Relaxed structures: MgZrF6

In MgZrF6, one Zr atom in 4 was replaced by Nb or Ta. All runs used one cell of 32 atoms, in which the atoms and the lattice relaxed.

MgZrF6 (Fm-3m), relaxed in r2SCAN+D3(BJ):
{"group": "Fm-3m", "cell": {"a": 7.964}, "sites": [["F", "24e", 0, 0, 0.2476], ["Mg", "4a", 0, 0, 0], ["Zr", "4b", 0, 0, 0.5]]}

Nb substituting for Zr in MgZrF6 (Fm-3m), 1 in 4, spin-polarized, relaxed in r2SCAN:
{"group": "Pm-3m", "cell": {"a": 7.964}, "sites": [["F", "6e", 0, 0, 0.2477], ["F", "6f", 0.2508, 0.5, 0.5], ["F", "12h", 0, 0.2525, 0.5], ["Mg", "1a", 0, 0, 0], ["Mg", "3c", 0, 0.5, 0.5], ["Nb", "1b", 0.5, 0.5, 0.5], ["Zr", "3d", 0, 0, 0.5]]}

Nb substituting for Zr in MgZrF6 (Fm-3m), 1 in 4, spin-polarized, relaxed in PBEsol:
{"group": "Pm-3m", "cell": {"a": 7.973}, "sites": [["F", "6e", 0, 0, 0.2486], ["F", "6f", 0.2518, 0.5, 0.5], ["F", "12h", 0, 0.2516, 0.5], ["Mg", "1a", 0, 0, 0], ["Mg", "3c", 0, 0.5, 0.5], ["Nb", "1b", 0.5, 0.5, 0.5], ["Zr", "3d", 0, 0, 0.5]]}

Nb substituting for Zr in MgZrF6 (Fm-3m), 1 in 4, spin-polarized, relaxed in r2SCAN+D3(BJ):
{"group": "Pm-3m", "cell": {"a": 7.947}, "sites": [["F", "6e", 0, 0, 0.2474], ["F", "6f", 0.2506, 0.5, 0.5], ["F", "12h", 0, 0.2528, 0.5], ["Mg", "1a", 0, 0, 0], ["Mg", "3c", 0, 0.5, 0.5], ["Nb", "1b", 0.5, 0.5, 0.5], ["Zr", "3d", 0, 0, 0.5]]}

Ta substituting for Zr in MgZrF6 (Fm-3m), 1 in 4, spin-polarized, relaxed in r2SCAN:
{"group": "Pm-3m", "cell": {"a": 7.963}, "sites": [["F", "6e", 0, 0, 0.2477], ["F", "6f", 0.2508, 0.5, 0.5], ["F", "12h", 0, 0.2526, 0.5], ["Mg", "1a", 0, 0, 0], ["Mg", "3c", 0, 0.5, 0.5], ["Ta", "1b", 0.5, 0.5, 0.5], ["Zr", "3d", 0, 0, 0.5]]}

Ta substituting for Zr in MgZrF6 (Fm-3m), 1 in 4, spin-polarized, relaxed in PBEsol:
{"group": "Pm-3m", "cell": {"a": 7.974}, "sites": [["F", "6e", 0, 0, 0.2486], ["F", "6f", 0.2515, 0.5, 0.5], ["F", "12h", 0, 0.2517, 0.5], ["Mg", "1a", 0, 0, 0], ["Mg", "3c", 0, 0.5, 0.5], ["Ta", "1b", 0.5, 0.5, 0.5], ["Zr", "3d", 0, 0, 0.5]]}

Ta substituting for Zr in MgZrF6 (Fm-3m), 1 in 4, spin-polarized, relaxed in r2SCAN+D3(BJ):
{"group": "Pm-3m", "cell": {"a": 7.947}, "sites": [["F", "6e", 0, 0, 0.2474], ["F", "6f", 0.2505, 0.5, 0.5], ["F", "12h", 0, 0.2528, 0.5], ["Mg", "1a", 0, 0, 0], ["Mg", "3c", 0, 0.5, 0.5], ["Ta", "1b", 0.5, 0.5, 0.5], ["Zr", "3d", 0, 0, 0.5]]}
